Crystal record: Te2CrO9 (P4/mmm)

Te2CrO9 was built from W2MoO9 (P4/mmm; itself made from WO3 by substitution) by replacing W by Te, then replacing Mo by Re, then replacing Re by Cr.

Method
Structure relaxed by PBE in the program Quantum ESPRESSO. Relaxed separately: the machine-learned potential PET-OMat-S.

Computing times, on virtual CPUs of a shared server
Method | k-points | One run
PBE (Quantum ESPRESSO) | 9×9×3 | 4 min on 16 CPUs
PET-OMat-S | n/a | under 1 s on 1 CPU
One run is the wall time to compute the 12-atom cell from scratch, at fixed geometry with those k-points, plus any analysis of its bands, orbitals and charges, which differs between methods.

A machine-learned potential finds that this structure, once disturbed, distorts and gains at least 160 meV per atom. The density of states is a broadened average over interpolated bands, and can be 20% or more from the value at the Fermi level itself. The orbitals' densities at the program's own Fermi level add up to more than the PBE density of states. Two such values in three are over 10% too low, and some by half. PBE often misses the gap of magnetic compounds like this one. The spins were started parallel, and another order may lie lower.

Structure
The crystal is tetragonal (P4/mmm). Its primitive cell in extended XYZ format, in Å:
12
Lattice="3.7891 0 0 0 3.7891 0 0 0 11.3256" pbc="T T T"
O 0 0 9.556
O 0 1.895 7.666
O 1.895 0 7.666
O 0 0 1.769
O 0 1.895 0
O 1.895 0 0
O 0 0 5.663
O 0 1.895 3.66
O 1.895 0 3.66
Cr 0 0 0
Te 0 0 7.589
Te 0 0 3.736

Properties
Formation energy (eV/atom): PBE gives −0.699
Spin moment per atom (μB): PBE gives 0.04
Volume per atom (Å³): PBE gives 13.55, PET-OMat-S gives 13.74
Bulk modulus (GPa): PET-OMat-S gives 128
Density of states within 0.4 eV of E_F (states/eV per atom): PBE gives 0.27

It has no band gap in PBE, and the states at the Fermi level are mainly O p. In VASP, PBE gives a formation energy of −0.802 eV/atom.

Stability
At 0 K, PET-OMat-S finds it unstable, with imaginary vibration at the zone centre (down to 275i cm⁻¹).